Relaxed structures from a DFT study of Er on Ge's site in GeSi (F-43m)

They can include metastable forms and reference structures, such as a clean host or a free molecule. Learned potentials proposed many of the starting structures, and made any amorphous part.

A periodic cell (ErGe26Si27, atomic moments summing to 0.5 μB), relaxed in r2SCAN:
54
Lattice="-8.3202 0 8.3202 0 8.3202 8.3202 -8.3202 8.3202 0" pbc="T T T"
Ge -2.716 0.238 2.768
Ge -5.544 2.845 2.777
Ge -8.297 5.491 2.892
Si -4.135 4.213 4.167
Si -6.912 6.976 4.184
Si -9.622 9.817 4.219
Ge -13.682 8.366 5.418
Ge -2.741 2.85 5.58
Ge -11.034 5.522 5.571
Ge -5.548 5.544 5.574
Ge -8.309 8.336 5.576
Ge -8.284 2.633 5.668
Si -4.156 6.979 6.925
Si -12.437 9.736 6.936
Si -6.904 9.735 6.937
Si -6.912 4.131 6.961
Si -9.679 6.937 6.96
Si -9.629 12.542 6.95
Ge -11.023 2.761 8.286
Ge -8.296 5.532 8.337
Ge -2.825 5.519 8.299
Ge -13.832 5.584 8.293
Ge -11.07 8.334 8.328
Ge -5.535 8.338 8.338
Ge -8.3 11.101 8.332
Ge -13.919 10.989 8.355
Er -8.539 15.668 8.64
Si -15.419 9.571 9.614
Si -9.697 4.169 9.729
Si -6.912 6.936 9.713
Si -12.481 6.979 9.721
Si -9.683 9.717 9.722
Si -4.178 9.805 9.666
Si -12.511 12.408 9.699
Si -6.935 12.537 9.682
Si -10.443 14.675 10.467
Ge -11.076 5.59 11.09
Ge -8.283 8.33 11.098
Ge -13.89 8.387 11.082
Ge -16.571 11.107 11.07
Ge -11.069 11.089 11.119
Ge -13.831 13.865 11.079
Si -12.306 15.224 12.367
Si -9.696 6.976 12.488
Si -12.458 9.699 12.491
Si -6.887 9.72 12.475
Si -15.222 12.495 12.46
Si -9.646 12.359 12.6
Ge -8.265 5.584 13.835
Ge -11.046 8.383 13.907
Ge -13.84 11.112 13.86
Si -15.038 15.296 15.04
Si -12.442 12.474 15.263
Si -9.569 9.526 15.458

A periodic cell (ErGe63Si64, atomic moments summing to 0.5 μB), relaxed in r2SCAN:
128
Lattice="-11.0936 0 11.0936 0 11.0936 11.0936 -11.0936 11.0936 0" pbc="T T T"
Ge -2.762 0.195 2.771
Ge -5.56 2.794 2.776
Ge -8.324 5.576 2.77
Ge -11.058 8.27 2.852
Si -4.153 4.17 4.158
Si -6.925 6.945 4.16
Si -9.677 9.736 4.173
Si -12.421 12.551 4.199
Ge -8.305 2.773 5.531
Ge -5.542 5.548 5.547
Ge -2.77 2.795 5.565
Ge -13.841 8.306 5.55
Ge -8.323 8.305 5.558
Ge -11.086 11.093 5.559
Ge -5.544 11.09 5.552
Si -6.924 4.156 6.93
Si -9.703 6.912 6.945
Si -4.156 6.945 6.931
Si -12.469 9.702 6.939
Si -6.933 9.703 6.936
Si -15.244 12.469 6.922
Si -9.697 12.488 6.937
Si -12.471 15.274 6.948
Ge -8.212 0.047 8.219
Ge -13.85 5.534 8.316
Ge -8.321 5.518 8.33
Ge -2.762 5.577 8.329
Ge -16.622 8.309 8.317
Ge -11.085 8.309 8.324
Ge -5.553 8.306 8.327
Ge -13.858 11.09 8.319
Ge -8.316 11.091 8.322
Ge -16.617 13.867 8.31
Ge -11.09 13.867 8.322
Si -9.707 4.124 9.716
Si -12.47 6.924 9.709
Si -6.937 6.914 9.711
Si -15.244 9.704 9.705
Si -9.7 9.703 9.707
Si -4.168 9.734 9.68
Si -18.006 12.495 9.706
Si -12.473 12.48 9.707
Si -6.93 12.486 9.704
Si -15.238 15.255 9.697
Si -9.697 15.251 9.703
Si -12.429 18.047 9.705
Ge -16.631 5.541 11.092
Ge -11.087 5.529 11.094
Ge -19.388 8.339 11.055
Ge -13.859 8.315 11.092
Ge -8.316 8.311 11.093
Ge -2.835 8.277 11.057
Ge -16.636 11.088 11.089
Ge -11.088 11.087 11.094
Ge -5.55 11.092 11.092
Ge -19.469 13.788 11.113
Ge -13.863 13.862 11.092
Ge -8.316 13.866 11.097
Ge -16.675 16.575 11.085
Ge -11.087 16.628 11.094
Er -11.385 21.345 11.432
Si -20.92 12.371 12.423
Si -4.191 12.549 12.43
Si -9.702 18.048 12.439
Si -12.475 4.144 12.481
Si -15.248 6.933 12.479
Si -9.703 6.925 12.478
Si -18.03 9.721 12.488
Si -12.475 9.704 12.482
Si -6.93 9.702 12.476
Si -15.25 12.475 12.479
Si -9.7 12.476 12.48
Si -18.064 15.195 12.471
Si -12.472 15.243 12.48
Si -6.943 15.272 12.478
Si -15.294 17.963 12.466
Si -13.221 20.192 13.225
Ge -5.536 8.309 13.847
Ge -13.856 5.545 13.861
Ge -16.635 8.325 13.86
Ge -11.086 8.313 13.865
Ge -19.417 11.14 13.855
Ge -13.861 11.091 13.868
Ge -8.31 11.088 13.865
Ge -22.133 13.872 13.851
Ge -16.64 13.854 13.869
Ge -11.083 13.859 13.869
Ge -19.4 16.632 13.858
Ge -13.857 16.626 13.867
Si -9.698 9.702 15.25
Si -9.693 15.254 15.245
Si -18.012 18.021 15.241
Si -15.168 20.788 15.18
Si -12.474 6.932 15.254
Si -15.251 9.709 15.255
Si -18.017 12.472 15.263
Si -12.472 12.476 15.257
Si -6.916 12.469 15.251
Si -15.244 15.239 15.254
Si -20.786 15.263 15.251
Si -12.46 17.957 15.31
Ge -13.857 8.324 16.64
Ge -11.082 11.086 16.639
Ge -19.405 13.868 16.638
Ge -22.177 16.637 16.637
Ge -16.628 16.635 16.635
Ge -19.4 19.403 16.628
Ge -16.592 22.165 16.6
Ge -13.86 13.853 16.651
Ge -11.078 16.568 16.69
Si -12.484 9.721 18.033
Si -15.253 12.47 18.028
Si -9.7 12.493 18.012
Si -18.016 15.252 18.025
Si -20.785 18.012 18.011
Si -15.237 18.018 18.024
Si -17.968 20.782 17.976
Si -12.462 15.187 18.08
Ge -11.049 8.337 19.386
Ge -13.844 11.138 19.429
Ge -16.631 13.866 19.413
Ge -19.404 16.637 19.412
Ge -11.101 13.781 19.484
Si -20.64 20.828 20.637
Si -15.243 15.259 20.796
Si -18.007 18.012 20.795
Si -12.405 12.354 20.939
Ge -13.84 13.864 22.14

A periodic cell (ErGe26Si27, charge +1), relaxed in HSE06:
54
Lattice="-8.3202 0 8.3202 0 8.3202 8.3202 -8.3202 8.3202 0" pbc="T T T"
Ge -5.567 2.897 2.755
Ge -2.874 0.243 2.867
Ge -8.336 5.55 2.883
Si -4.157 4.244 4.16
Si -6.915 7.006 4.171
Si -9.667 9.81 4.226
Ge -5.408 0.2 5.408
Ge -8.322 2.709 5.625
Ge -2.75 2.9 5.57
Ge -11.058 5.543 5.573
Ge -5.56 5.579 5.56
Ge -8.323 8.346 5.566
Si -6.932 4.167 6.932
Si -9.691 6.954 6.947
Si -4.171 7.006 6.914
Si -6.933 9.751 6.931
Si -12.413 9.792 6.955
Si -9.657 12.583 6.98
Ge -11.024 2.737 8.306
Ge -5.622 2.709 8.319
Ge -8.318 5.542 8.319
Ge -13.779 5.564 8.306
Ge -2.878 5.55 8.336
Ge -11.074 8.343 8.317
Ge -5.568 8.345 8.321
Ge -8.321 11.122 8.322
Er -8.349 15.632 8.35
Si -15.403 9.566 9.561
Si -9.707 4.175 9.709
Si -12.471 7.004 9.725
Si -6.946 6.954 9.692
Si -9.707 9.744 9.708
Si -4.23 9.812 9.662
Si -12.552 12.406 9.705
Si -6.979 12.58 9.664
Si -10.201 15.029 10.203
Ge -8.304 2.732 11.021
Ge -5.572 5.541 11.057
Ge -11.079 5.586 11.082
Ge -8.314 8.344 11.075
Ge -13.897 8.41 11.063
Ge -11.099 11.102 11.102
Si -6.957 9.792 12.417
Si -15.248 12.432 12.422
Si -12.448 15.199 12.448
Si -9.722 7.006 12.473
Si -12.478 9.713 12.482
Si -9.703 12.41 12.552
Ge -8.297 5.566 13.779
Ge -11.06 8.41 13.902
Ge -13.858 11.107 13.858
Si -14.813 15.101 14.816
Si -12.426 12.436 15.248
Si -9.562 9.571 15.412

A periodic cell (ErGe26Si27, net moment 1 μB), relaxed in HSE06:
54
Lattice="-8.3202 0 8.3202 0 8.3202 8.3202 -8.3202 8.3202 0" pbc="T T T"
Ge -2.697 0.264 2.7
Ge -5.559 2.861 2.76
Ge -8.295 5.505 2.883
Si -4.146 4.229 4.146
Si -6.907 7.002 4.165
Si -9.634 9.83 4.198
Ge -5.366 0.036 5.372
Ge -11.045 5.541 5.549
Ge -8.293 2.662 5.63
Ge -2.757 2.863 5.558
Ge -5.554 5.558 5.553
Ge -8.317 8.349 5.554
Si -6.929 4.152 6.933
Si -9.69 6.954 6.936
Si -4.164 6.999 6.905
Si -12.444 9.732 6.899
Si -6.916 9.755 6.918
Si -9.647 12.553 6.94
Ge -11.049 2.797 8.266
Ge -8.308 5.549 8.314
Ge -2.872 5.505 8.29
Ge -13.842 5.607 8.273
Ge -11.082 8.34 8.308
Ge -5.552 8.347 8.316
Ge -13.942 10.982 8.294
Ge -8.316 11.11 8.319
Er -8.625 15.71 8.639
Si -15.425 9.595 9.592
Si -4.201 9.826 9.638
Si -9.707 4.189 9.708
Si -12.488 6.992 9.709
Si -6.929 6.953 9.694
Si -9.698 9.723 9.704
Si -12.56 12.38 9.671
Si -6.943 12.556 9.654
Si -10.477 14.651 10.475
Ge -8.262 2.801 11.05
Ge -5.534 5.542 11.047
Ge -11.079 5.604 11.079
Ge -8.302 8.338 11.087
Ge -13.891 8.414 11.058
Ge -11.085 11.101 11.092
Si -12.29 15.208 12.297
Si -9.709 6.992 12.489
Si -12.473 9.725 12.477
Si -6.897 9.73 12.453
Si -15.238 12.511 12.451
Si -9.669 12.38 12.571
Ge -8.271 5.603 13.836
Ge -13.85 11.134 13.85
Ge -11.055 8.413 13.896
Si -15.06 15.341 15.052
Si -12.457 12.508 15.244
Si -9.589 9.592 15.431

A periodic cell (ErGe26Si27, charge -1), relaxed in HSE06:
54
Lattice="-8.3202 0 8.3202 0 8.3202 8.3202 -8.3202 8.3202 0" pbc="T T T"
Ge -2.711 0.136 2.716
Ge -5.541 2.82 2.758
Ge -8.259 5.505 2.806
Si -4.14 4.218 4.13
Si -6.903 6.998 4.127
Si -9.647 9.792 4.152
Ge -5.481 0.021 5.493
Ge -2.759 2.822 5.524
Ge -11.061 5.564 5.521
Ge -5.544 5.567 5.531
Ge -8.309 8.344 5.531
Ge -8.308 2.713 5.606
Si -6.914 4.17 6.925
Si -9.692 6.958 6.92
Si -4.141 6.998 6.885
Si -12.468 9.747 6.908
Si -6.902 9.744 6.9
Si -9.627 12.521 6.867
Ge -2.767 5.538 8.216
Ge -13.84 5.6 8.239
Ge -8.302 5.561 8.305
Ge -11.085 8.347 8.293
Ge -5.531 8.343 8.306
Ge -13.878 11.068 8.324
Ge -8.301 11.109 8.295
Er -8.757 15.883 8.835
Si -15.378 9.674 9.583
Si -6.893 12.527 9.636
Si -9.704 4.191 9.695
Si -12.493 6.987 9.687
Si -6.915 6.957 9.694
Si -9.686 9.72 9.686
Si -4.159 9.788 9.655
Si -12.461 12.48 9.681
Si -10.578 14.42 10.547
Ge -13.882 8.425 11.038
Ge -8.261 2.81 11.054
Ge -11.076 5.61 11.066
Ge -5.503 5.575 11.064
Ge -8.292 8.345 11.083
Ge -11.066 11.093 11.078
Si -15.23 12.527 12.422
Si -12.393 15.295 12.407
Si -9.696 6.988 12.483
Si -12.465 9.729 12.463
Si -6.907 9.738 12.477
Si -9.668 12.431 12.522
Ge -8.243 5.593 13.812
Ge -13.842 11.144 13.833
Ge -11.044 8.424 13.879
Si -12.44 12.52 15.235
Si -15.229 15.361 15.199
Si -9.587 9.631 15.407
Ge -11.058 11.118 16.579

A periodic cell (ErGe26Si27, charge +1), relaxed in DD-RSH-CAM:
54
Lattice="-8.3202 0 8.3202 0 8.3202 8.3202 -8.3202 8.3202 0" pbc="T T T"
Ge -5.571 2.902 2.752
Ge -2.878 0.253 2.871
Ge -8.336 5.55 2.887
Si -4.157 4.244 4.16
Si -6.913 7.009 4.169
Si -9.664 9.815 4.228
Ge -5.401 0.211 5.402
Ge -8.324 2.703 5.633
Ge -2.746 2.905 5.574
Ge -11.058 5.543 5.573
Ge -5.56 5.58 5.559
Ge -8.322 8.346 5.566
Si -6.931 4.167 6.931
Si -9.69 6.954 6.948
Si -4.169 7.009 6.912
Si -6.932 9.751 6.931
Si -12.41 9.796 6.957
Si -9.654 12.591 6.984
Ge -11.017 2.732 8.302
Ge -5.629 2.702 8.321
Ge -8.318 5.54 8.319
Ge -13.777 5.565 8.306
Ge -2.882 5.551 8.337
Ge -11.074 8.343 8.318
Ge -5.567 8.345 8.32
Ge -8.321 11.121 8.322
Er -8.349 15.596 8.35
Si -15.421 9.553 9.544
Si -9.708 4.174 9.71
Si -12.474 7.007 9.728
Si -6.946 6.954 9.692
Si -9.707 9.745 9.709
Si -4.233 9.817 9.659
Si -12.556 12.403 9.703
Si -6.983 12.587 9.661
Si -10.212 15.025 10.214
Ge -8.301 2.727 11.014
Ge -5.572 5.541 11.057
Ge -11.079 5.587 11.082
Ge -8.315 8.343 11.075
Ge -13.904 8.419 11.056
Ge -11.1 11.103 11.103
Si -6.959 9.796 12.415
Si -15.249 12.43 12.419
Si -12.447 15.202 12.447
Si -9.725 7.009 12.476
Si -12.477 9.711 12.482
Si -9.701 12.407 12.556
Ge -8.297 5.567 13.776
Ge -11.052 8.419 13.91
Ge -13.857 11.107 13.857
Si -14.802 15.1 14.805
Si -12.423 12.434 15.249
Si -9.545 9.558 15.43

A periodic cell (ErGe26Si27, net moment 1 μB), relaxed in DD-RSH-CAM:
54
Lattice="-8.3202 0 8.3202 0 8.3202 8.3202 -8.3202 8.3202 0" pbc="T T T"
Ge -2.69 0.264 2.693
Ge -5.561 2.863 2.759
Ge -8.295 5.503 2.888
Si -4.146 4.229 4.146
Si -6.904 7.006 4.161
Si -9.632 9.834 4.198
Ge -5.356 0.045 5.363
Ge -2.755 2.866 5.559
Ge -11.048 5.542 5.55
Ge -5.554 5.559 5.553
Ge -8.317 8.349 5.553
Si -6.928 4.152 6.932
Si -9.69 6.954 6.937
Si -4.161 7.002 6.902
Si -12.444 9.735 6.902
Si -6.915 9.755 6.918
Si -9.644 12.557 6.942
Ge -11.044 2.794 8.261
Ge -8.308 5.548 8.314
Ge -2.876 5.503 8.289
Ge -13.847 5.614 8.273
Ge -11.083 8.34 8.309
Ge -5.551 8.346 8.316
Ge -13.949 10.976 8.297
Ge -8.316 11.109 8.319
Er -8.625 15.671 8.639
Si -15.442 9.583 9.576
Si -4.2 9.829 9.636
Si -9.707 4.187 9.708
Si -12.491 6.995 9.711
Si -6.929 6.953 9.695
Si -9.699 9.723 9.705
Si -12.565 12.378 9.67
Si -6.946 12.56 9.652
Si -10.485 14.636 10.483
Ge -8.257 2.797 11.045
Ge -5.535 5.543 11.05
Ge -11.079 5.606 11.079
Ge -8.302 8.338 11.088
Ge -13.897 8.424 11.051
Ge -11.086 11.104 11.092
Si -12.287 15.212 12.294
Si -9.711 6.995 12.491
Si -12.472 9.724 12.476
Si -6.9 9.733 12.453
Si -15.241 12.513 12.453
Si -9.669 12.378 12.576
Ge -8.271 5.609 13.84
Ge -13.85 11.135 13.849
Ge -11.049 8.422 13.903
Ge -8.296 10.976 13.957
Si -15.052 15.353 15.043
Si -12.459 12.51 15.247
Si -9.573 9.58 15.449

A periodic cell (ErGe26Si27, charge -1), relaxed in DD-RSH-CAM:
54
Lattice="-8.3202 0 8.3202 0 8.3202 8.3202 -8.3202 8.3202 0" pbc="T T T"
Ge -2.704 0.136 2.708
Ge -5.543 2.822 2.757
Ge -8.26 5.502 2.81
Si -4.14 4.219 4.129
Si -6.902 7.002 4.123
Si -9.645 9.794 4.152
Ge -5.476 0.026 5.488
Ge -2.758 2.823 5.526
Ge -11.064 5.564 5.521
Ge -5.545 5.568 5.53
Ge -8.309 8.344 5.531
Ge -8.31 2.708 5.611
Si -6.914 4.171 6.925
Si -9.692 6.957 6.921
Si -4.138 7.001 6.883
Si -6.9 9.745 6.899
Si -12.467 9.75 6.91
Si -9.623 12.524 6.867
Ge -2.768 5.537 8.216
Ge -8.303 5.559 8.306
Ge -11.086 8.345 8.293
Ge -5.531 8.343 8.307
Ge -13.881 11.066 8.326
Ge -8.301 11.108 8.296
Er -8.756 15.858 8.84
Si -15.39 9.667 9.566
Si -6.894 12.531 9.632
Si -9.705 4.189 9.696
Si -12.497 6.99 9.687
Si -6.916 6.956 9.695
Si -9.686 9.719 9.686
Si -4.159 9.79 9.653
Si -12.463 12.478 9.681
Si -10.586 14.409 10.556
Ge -8.257 2.805 11.049
Ge -13.888 8.433 11.031
Ge -11.075 5.613 11.066
Ge -5.502 5.575 11.066
Ge -8.293 8.344 11.085
Ge -11.068 11.09 11.08
Si -15.233 12.528 12.422
Si -12.39 15.299 12.404
Si -9.698 6.991 12.486
Si -12.467 9.726 12.465
Si -6.909 9.74 12.476
Si -9.671 12.427 12.527
Ge -8.24 5.599 13.815
Ge -13.842 11.147 13.832
Ge -11.037 8.432 13.886
Si -12.441 12.521 15.239
Si -15.23 15.379 15.197
Si -9.57 9.62 15.421
Ge -11.053 11.113 16.574
Ge -13.845 13.929 16.555
